Tetragonal Ag2ZnSiS4 from first principles

This crystal was modelled from Cu2ZnSnS4 (I-4) by replacing Sn by Si, then replacing Cu by Ag.

Structure relaxed by PBEsol in the program VASP. Also run on that structure: the hybrid HSE06 (Quantum ESPRESSO). Relaxed separately: the machine-learned potential PET-MAD-S 1.6.

Computing times, on virtual CPUs of a shared Intel Xeon server
Method | k-points | One run
PBEsol (VASP) | 6×6×6 | not given
r2SCAN (GPAW) | 6×6×6 | 8.6 min on 8 CPUs
mTASK (VASP) | 6×6×6 | not given
HSE06 (Quantum ESPRESSO) | 4×4×4 | not given
PET-MAD-S 1.6 | n/a | under 1 s on 1 CPU
One run is the wall time to compute the 8-atom cell from scratch, at fixed geometry with those k-points, plus any analysis of its bands, orbitals and charges, which differs between methods.

The formation energy's elemental references include the S8 molecule.

The crystal is tetragonal (I-4). Its primitive cell in POSCAR format:
Ag2ZnSiS4
1.0
-2.7999 2.7999 5.1436
2.7999 -2.7999 5.1436
2.7999 2.7999 -5.1436
S Ag Zn Si
4 2 1 1
Direct
0.1036 0.578 0.9433
0.422 0.3652 0.5256
0.6348 0.1603 0.0567
0.8397 0.8964 0.4744
0 0 0
0.25 0.75 0.5
0.5 0.5 0
0.75 0.25 0.5

Zn has 4 S at 2.32 Å; Si has 4 S at 2.14 Å; Ag has 4 S at 2.49 to 2.52 Å.

At 0 K, PBEsol finds no imaginary vibration at the zone centre.

Property | Method and value
Band gap (eV) | PBEsol gives 1.58, HSE06 gives 2.81
Formation energy (eV/atom) | PBEsol gives −0.512, PET-MAD-S 1.6 gives −0.639
Volume per atom (Å³) | PBEsol gives 20.16, PET-MAD-S 1.6 gives 20.80
Mean static permittivity | PBEsol gives 9.3
Bulk modulus (GPa) | PBEsol gives 74, PET-MAD-S 1.6 gives 63
Harmonic-mean electron mass (m_e) | PBEsol gives 0.192

In PBEsol the gap is indirect; the valence edge is mainly S p and Ag d; the conduction edge is mainly S s and Ag s. The hybrid DD-RSH-CAM in the program VASP has no result, as it needs a permittivity, and no sound one was reached.